Relaxed structures: HfSnS4

Sheets with different numbers of layers were taken from layered HfSnS4, stacked as in the bulk. Each sheet stands free in vacuum, and its atoms and in-plane lattice relaxed.

HfSnS4 (P21/m), relaxed in HSE06+D3 (VASP):
{"group": "P2_1/m", "cell": {"a": 8.728, "b": 3.626, "c": 8.799, "beta": 92.25}, "sites": [["Hf", "2e", 0.3702, 0.25, 0.1156], ["S", "2e", 0.0767, 0.75, 0.6612], ["S", "2e", 0.1704, 0.75, 0.0851], ["S", "2e", 0.3289, 0.25, 0.4061], ["S", "2e", 0.4285, 0.25, 0.839], ["Sn", "2e", 0.1267, 0.75, 0.3755]]}

HfSnS4 (P21/m), relaxed in rev-vdW-DF2 (VASP):
{"group": "P2_1/m", "cell": {"a": 8.607, "b": 3.644, "c": 8.7, "beta": 94.45}, "sites": [["Hf", "2e", 0.3702, 0.25, 0.1135], ["S", "2e", 0.0838, 0.75, 0.6685], ["S", "2e", 0.1665, 0.75, 0.0776], ["S", "2e", 0.3379, 0.25, 0.4099], ["S", "2e", 0.4233, 0.25, 0.8337], ["Sn", "2e", 0.1279, 0.75, 0.3755]]}

HfSnS4 (P21/m), relaxed in r2SCAN+D3(BJ) (VASP):
{"group": "P2_1/m", "cell": {"a": 8.631, "b": 3.635, "c": 8.707, "beta": 93.77}, "sites": [["Hf", "2e", 0.3711, 0.25, 0.1162], ["S", "2e", 0.0809, 0.75, 0.6652], ["S", "2e", 0.1684, 0.75, 0.0822], ["S", "2e", 0.3332, 0.25, 0.4097], ["S", "2e", 0.4245, 0.25, 0.8365], ["Sn", "2e", 0.1269, 0.75, 0.3755]]}

A sheet of HfSnS4 (P21/m), 1 layer, relaxed in HSE06+D3 (VASP):
12
Lattice="3.6284 0 0 0 12.6387 0 0 0 16.0075" pbc="T T F"
S 0.907 2.654 6.549
S 2.721 12.121 6.486
S 2.721 5.856 6.596
S 0.907 8.911 6.603
Hf 0.907 11.062 7.886
Sn 2.721 1.606 8.004
Sn 0.907 4.776 8.004
Hf 2.721 7.959 8.122
S 0.907 0.526 9.412
S 2.721 10.11 9.404
S 2.721 3.728 9.458
S 0.907 6.9 9.521

A sheet of HfSnS4 (P21/m), 1 layer, relaxed in rev-vdW-DF2 (VASP):
12
Lattice="3.6425 0 0 0 12.689 0 0 0 16.0075" pbc="T T F"
S 2.732 12.15 6.447
S 0.911 2.664 6.514
S 2.732 5.916 6.586
S 0.911 8.921 6.603
Hf 0.911 11.092 7.845
Sn 2.732 1.606 8.005
Sn 0.911 4.802 8.002
Hf 2.732 8.005 8.162
S 0.911 0.492 9.422
S 2.732 10.175 9.405
S 2.732 3.744 9.493
S 0.911 6.947 9.561

A sheet of HfSnS4 (P21/m), 1 layer, relaxed in r2SCAN+D3(BJ) (VASP):
12
Lattice="3.638 0 0 0 12.6619 0 0 0 16.0075" pbc="T T F"
S 0.91 2.659 6.538
S 2.729 12.138 6.492
S 2.729 5.872 6.586
S 0.91 8.935 6.601
Hf 0.91 11.081 7.894
Sn 2.729 1.608 8.005
Sn 0.91 4.786 8.003
Hf 2.729 7.975 8.114
S 0.91 0.523 9.422
S 2.729 10.121 9.406
S 2.729 3.736 9.469
S 0.91 6.918 9.515

A sheet of HfSnS4 (P21/m), 2 layers, relaxed in HSE06+D3 (VASP):
24
Lattice="3.6268 0 0 0 12.6324 0 0 0 21.8836" pbc="T T F"
S 0.907 2.654 6.438
S 2.72 12.121 6.379
S 2.72 5.854 6.472
S 0.907 8.921 6.478
Hf 0.907 11.061 7.781
Sn 2.72 1.608 7.892
Sn 0.907 4.779 7.883
Hf 2.72 7.961 7.99
S 0.907 0.531 9.303
S 2.72 3.733 9.339
S 2.72 10.101 9.29
S 0.907 6.904 9.388
S 2.72 5.855 12.495
S 0.907 9.025 12.545
S 0.907 2.657 12.594
S 2.72 12.228 12.581
Hf 0.907 4.798 13.893
Sn 2.72 7.98 14
Sn 0.907 11.151 13.991
Hf 2.72 1.698 14.103
S 2.72 3.838 15.405
S 0.907 6.905 15.412
S 2.72 10.105 15.446
S 0.907 0.638 15.505

A sheet of HfSnS4 (P21/m), 2 layers, relaxed in rev-vdW-DF2 (VASP):
24
Lattice="3.6438 0 0 0 12.6935 0 0 0 21.8836" pbc="T T F"
S 0.911 2.652 6.513
S 2.733 12.155 6.459
S 2.733 5.901 6.551
S 0.911 8.95 6.565
Hf 0.911 11.095 7.862
Sn 2.733 1.6 8.009
Sn 0.911 4.801 7.981
Hf 2.733 8.007 8.102
S 0.911 0.491 9.437
S 2.733 10.152 9.4
S 2.733 3.749 9.483
S 0.911 6.959 9.508
S 2.733 5.861 12.375
S 0.911 9.071 12.4
S 2.733 12.33 12.447
S 0.911 2.668 12.484
Hf 0.911 4.813 13.781
Sn 2.733 8.02 13.903
Sn 0.911 11.22 13.875
Hf 2.733 1.725 14.022
S 2.733 3.87 15.319
S 0.911 6.919 15.332
S 0.911 0.666 15.425
S 2.733 10.169 15.37

A sheet of HfSnS4 (P21/m), 2 layers, relaxed in r2SCAN+D3(BJ) (VASP):
24
Lattice="3.6366 0 0 0 12.6585 0 0 0 21.8836" pbc="T T F"
S 0.909 2.651 6.507
S 2.727 5.864 6.534
S 0.909 8.948 6.549
S 2.727 12.138 6.468
Hf 0.909 11.079 7.871
Sn 2.727 1.605 7.977
Sn 0.909 4.785 7.956
Hf 2.727 7.975 8.051
S 0.909 0.523 9.398
S 2.727 3.74 9.428
S 2.727 10.107 9.37
S 0.909 6.922 9.451
S 2.727 5.863 12.433
S 0.909 2.678 12.514
S 0.909 9.045 12.455
S 2.727 12.262 12.486
Hf 0.909 4.81 13.832
Sn 2.727 7.999 13.928
Sn 0.909 11.18 13.907
Hf 2.727 1.706 14.013
S 2.727 3.837 15.335
S 0.909 6.921 15.35
S 0.909 0.647 15.416
S 2.727 10.134 15.377
